Computed properties of RbK3Se2Br6Cl6 (R3m)

This crystal was modelled from K2SeBr6 (Fm-3m) by making a 2 + 2 superlattice of Br and Cl (111) planes, then replacing 25% of the K by Rb in an ordered pattern.

How was it computed?
We optimised the atoms and lattice with plane-wave r2SCAN+D3(BJ) in VASP, keeping the symmetry. For comparison we relaxed it with PBE+D3(BJ) (VASP).

Computing times, on virtual CPUs of a shared server
Method | k-points | One run
r2SCAN+D3(BJ) (VASP) | 3×3×3 | 4.6 min on 2 CPUs
PBE+D3(BJ) (VASP) | 3×3×3 | 4.4 min on 1 CPU
r2SCAN+rVV10 (VASP) | 3×3×3 | 9.2 min on 2 CPUs
One run is the wall time to compute the 18-atom cell from scratch, at fixed geometry with those k-points, plus any analysis of its bands, orbitals and charges, which differs between methods.

The formation energy's elemental references include the Br2 molecule.

Where are the atoms?
{"space_group": "R3m (No. 160, hexagonal axes)", "abc_angstrom": [7.18, 7.18, 35.094], "angles": [90, 90, 120], "sites": [["Rb", "3a", 0, 0, 0.8788], ["K", "3a", 0, 0, 0.3668], ["K", "3a", 0, 0, 0.6204], ["K", "3a", 0, 0, 0.133], ["Se", "3a", 0, 0, 0.9982], ["Se", "3a", 0, 0, 0.5019], ["Cl", "9b", 0.3446, 0.1723, 0.2916], ["Br", "9b", 0.0015, 0.5007, 0.1266], ["Cl", "9b", 0.1733, 0.3465, 0.2089], ["Br", "9b", 0.3332, 0.1666, 0.0398]]}

Se has 3 Br at 2.53 to 2.54 and 3 Cl at 2.44 Å.

What does the calculation predict?
Property | Method and value
Band gap (eV) | r2SCAN+D3(BJ) gives 2.20, PBE+D3(BJ) gives 1.89
Formation energy (eV/atom) | r2SCAN+D3(BJ) gives −1.279, PBE+D3(BJ) gives −1.207
Volume per atom (Å³) | r2SCAN+D3(BJ) gives 29.01, PBE+D3(BJ) gives 29.45

In r2SCAN+D3(BJ) the gap is direct in this ordered cell; the valence edge is mainly Br p; the conduction edge is mainly Se p and Cl p.